Relaxed structures: Cd2HgSe3

In Cd2HgSe3, one Se atom in 15 (next to 4 Cd) was replaced by Cl or As. All runs used one cell of 30 atoms, in which the atoms and the lattice relaxed.

Cd2HgSe3 (I-4m2), relaxed in r2SCAN (VASP):
{"group": "I-4m2", "cell": {"a": 4.356, "c": 18.438}, "sites": [["Cd", "4e", 0, 0, 0.1671], ["Hg", "2b", 0, 0, 0.5], ["Se", "2d", 0, 0.5, 0.75], ["Se", "4f", 0, 0.5, 0.0846]]}

Cl substituting for Se (next to 4 Cd) in Cd2HgSe3 (I-4m2), 1 in 15, relaxed in r2SCAN (VASP):
{"group": "I-4", "cell": {"a": 9.789, "c": 18.502}, "sites": [["Cd", "4e", 0, 0, 0.1681], ["Cd", "8g", 0.0974, 0.2981, 0.6679], ["Cd", "8g", 0.1044, 0.2897, 0.3387], ["Cl", "2c", 0, 0.5, 0.25], ["Hg", "2b", 0, 0, 0.5], ["Hg", "8g", 0.1014, 0.2996, 0.9959], ["Se", "4f", 0, 0.5, 0.5866], ["Se", "8g", 0.0944, 0.7989, 0.0852], ["Se", "8g", 0.1027, 0.7985, 0.4157], ["Se", "8g", 0.1032, 0.8003, 0.7507]]}

Cl substituting for Se (next to 4 Cd) in Cd2HgSe3 (I-4m2), 1 in 15, relaxed in PBEsol (Quantum ESPRESSO):
{"group": "I-4", "cell": {"a": 9.701, "c": 18.366}, "sites": [["Cd", "4e", 0, 0, 0.1681], ["Cd", "8g", 0.097, 0.298, 0.6678], ["Cd", "8g", 0.1042, 0.2904, 0.3384], ["Cl", "2c", 0, 0.5, 0.25], ["Hg", "2b", 0, 0, 0.5], ["Hg", "8g", 0.1014, 0.2997, 0.9963], ["Se", "4f", 0, 0.5, 0.5863], ["Se", "8g", 0.0946, 0.7992, 0.0849], ["Se", "8g", 0.1026, 0.7986, 0.4159], ["Se", "8g", 0.1033, 0.8001, 0.7509]]}

As substituting for Se (next to 4 Cd) in Cd2HgSe3 (I-4m2), 1 in 15, relaxed in r2SCAN (VASP):
{"group": "I-4", "cell": {"a": 9.775, "c": 18.268}, "sites": [["As", "2c", 0, 0.5, 0.25], ["Cd", "4e", 0, 0, 0.1661], ["Cd", "8g", 0.0988, 0.3026, 0.3283], ["Cd", "8g", 0.1028, 0.3015, 0.6663], ["Hg", "2b", 0, 0, 0.5], ["Hg", "8g", 0.0986, 0.2999, 0.0022], ["Se", "4f", 0, 0.5, 0.5836], ["Se", "8g", 0.0957, 0.7995, 0.7498], ["Se", "8g", 0.0982, 0.7997, 0.4152], ["Se", "8g", 0.1033, 0.7996, 0.0846]]}

As substituting for Se (next to 4 Cd) in Cd2HgSe3 (I-4m2), 1 in 15, relaxed in PBEsol (Quantum ESPRESSO):
{"group": "I-4", "cell": {"a": 9.696, "c": 18.117}, "sites": [["As", "2c", 0, 0.5, 0.25], ["Cd", "4e", 0, 0, 0.166], ["Cd", "8g", 0.0989, 0.3022, 0.3286], ["Cd", "8g", 0.1031, 0.3016, 0.6663], ["Hg", "2b", 0, 0, 0.5], ["Hg", "8g", 0.0987, 0.2997, 0.0019], ["Se", "4f", 0, 0.5, 0.5835], ["Se", "8g", 0.0957, 0.7997, 0.7496], ["Se", "8g", 0.0983, 0.7997, 0.4154], ["Se", "8g", 0.1032, 0.7995, 0.0845]]}
